Relaxed structures: NaInO2

Hydrostatic pressure was applied to NaInO2. The atoms and the lattice relaxed at each pressure.

NaInO2 (R-3m), at 5 GPa, relaxed in PBE (Quantum ESPRESSO):
{"group": "R-3m", "cell": {"a": 3.238, "c": 16.21}, "sites": [["In", "3a", 0, 0, 0], ["Na", "3b", 0, 0, 0.5], ["O", "6c", 0, 0, 0.2607]]}

NaInO2 (R-3m), at 10 GPa, relaxed in PBE (Quantum ESPRESSO):
{"group": "R-3m", "cell": {"a": 3.205, "c": 15.881}, "sites": [["In", "3a", 0, 0, 0], ["Na", "3b", 0, 0, 0.5], ["O", "6c", 0, 0, 0.2593]]}

NaInO2 (R-3m), at 20 GPa, relaxed in PBE (Quantum ESPRESSO):
{"group": "R-3m", "cell": {"a": 3.154, "c": 15.359}, "sites": [["In", "3a", 0, 0, 0], ["Na", "3b", 0, 0, 0.5], ["O", "6c", 0, 0, 0.2572]]}
